Relaxed structures: WO3

In WO3, one W atom in 8 was replaced by Hf or Bi. All runs used one cell of 32 atoms, in which the atoms and the lattice relaxed.

Bi substituting for W in WO3 (P-421m), 1 in 8, relaxed in r2SCAN (VASP):
32
Lattice="-0.0082 0.0082 7.7894 7.6776 0.0013 3.8866 -0.0069 7.6858 3.9029" pbc="T T T"
O 1.949 1.89 1.968
O 0.024 1.902 3.841
W 1.973 1.867 3.823
O 3.877 1.902 3.838
O 1.938 3.816 3.841
O 5.741 0.013 3.89
W 5.788 2.063 4.041
W 1.769 5.692 4.051
O 1.944 1.896 5.673
O 5.811 1.956 5.822
O 1.881 5.737 5.834
O 5.734 5.784 5.856
Bi 1.964 1.875 7.712
O 3.994 1.883 7.68
O 1.955 3.919 7.693
O 1.93 7.648 7.74
O 5.791 0.01 7.787
O 5.802 3.88 7.787
O 7.638 5.716 7.787
O 3.819 5.784 7.793
W 5.825 2.071 7.938
W 1.77 5.738 7.944
W 5.617 5.901 7.966
O 5.78 1.96 9.721
O 1.876 5.714 9.725
O 5.726 5.792 9.747
O 7.598 1.885 11.579
O 1.949 7.531 11.583
O 5.751 3.878 11.678
O 3.822 5.734 11.69
O 7.641 5.767 11.678
W 5.615 5.904 11.862

Bi substituting for W in WO3 (P-421m), 1 in 8, relaxed in PBEsol (VASP):
32
Lattice="-0.0032 0.0032 7.7733 7.6794 0.0018 3.8834 -0.0015 7.6826 3.8898" pbc="T T T"
O 1.95 1.891 1.968
O 0.027 1.898 3.835
W 1.964 1.876 3.818
O 3.877 1.901 3.832
O 1.942 3.813 3.835
O 5.744 0.013 3.892
W 5.778 2.051 4.023
W 1.788 5.694 4.027
O 1.95 1.891 5.661
O 5.812 1.953 5.818
O 1.888 5.738 5.823
O 5.739 5.782 5.848
Bi 1.962 1.878 7.698
O 3.997 1.879 7.666
O 1.963 3.923 7.67
O 1.938 7.646 7.722
O 5.796 0.009 7.779
O 5.809 3.876 7.776
O 7.646 5.712 7.776
O 3.827 5.779 7.782
W 5.826 2.054 7.911
W 1.788 5.746 7.913
W 5.637 5.884 7.937
O 5.782 1.955 9.706
O 1.886 5.711 9.708
O 5.737 5.785 9.733
O 7.597 1.879 11.553
O 1.96 7.526 11.556
O 5.754 3.873 11.662
O 3.83 5.727 11.669
O 7.649 5.767 11.662
W 5.635 5.887 11.824
